CsRbBr2F2 (I4mm)

The starting structure is a calculated one from the Open Quantum Materials Database.

The DFT code relaxed the cell in r2SCAN, with the DFT code's soft PAW datasets, plane waves to 500 eV, Gaussian smearing of 0.02 eV. A copy was also relaxed with the hybrid HSE06, PBEsol and the hybrid B3LYP+SOC.

Computing times, on virtual CPUs of a shared AMD EPYC server
Method | k-points | One run
r2SCAN | 6×6×6 | 53 s on 1 CPU
PBEsol | 6×6×6 | 27 s on 1 CPU
r2SCAN+D3(BJ) | 6×6×6 | 29 s on 1 CPU
HSE06 | 4×4×4 | 64 s on 1 CPU
B3LYP+SOC | 4×4×4 | 2.4 min on 6 CPUs
One run is the wall time to compute the 6-atom cell from scratch, at fixed geometry with those k-points, plus any analysis of its bands, orbitals and charges, which differs between methods. Semilocal runs correct the energies, forces and stresses of HSE06 and B3LYP+SOC for a coarse k-mesh, and a single run's time leaves them out.

The formation energy's elemental references include the Br2 molecule. B3LYP is a global hybrid with parameters that were fitted to molecules. The HSE06 k-mesh is coarse, which can put its gap about 0.05 eV off.

The crystal is tetragonal (I4mm). Its primitive cell in fractional coordinates:
a, b, c = 4.179, 4.179, 10.38 Å; α, β, γ = 101.61°, 78.39°, 90°
F 0.4775 0.5225 0.045
F 0.85 0.15 0.3001
Br 0.6113 0.3887 0.7774
Br 0.7312 0.2688 0.5377
Rb 0.3407 0.6593 0.3186
Cs 0.9981 0.0019 0.0038

Cs has 5 F at 2.95 to 2.98 Å; Rb has 5 F at 2.72 to 2.96 Å.

At 0 K, r2SCAN finds no imaginary vibration at the zone centre.

Property | r2SCAN | HSE06 | PBEsol | B3LYP+SOC
Band gap (eV) | 2.72 | 3.81 | 2.42 | 3.79
Formation energy (eV/atom) | −2.018 | −1.868 | −1.895 | n/a
Volume per atom (Å³) | 28.96 | 29.88 | 28.21 | 31.22
Mean static permittivity | 8.5 | n/a | 9.5 | n/a
Bulk modulus (GPa) | n/a | 17 | 20 | 15
Harmonic-mean electron mass (m_e) | 1.403 | 1.234 | 1.125 | n/a
Mean electronic permittivity | 2.72 | n/a | 2.92 | n/a
Shear modulus (GPa) | n/a | 6 | 8 | 5
Debye temperature from elasticity (K) | n/a | 134 | 150 | 127

In r2SCAN the gap is indirect; the valence edge is mainly Br p; the conduction edge is mainly Br p.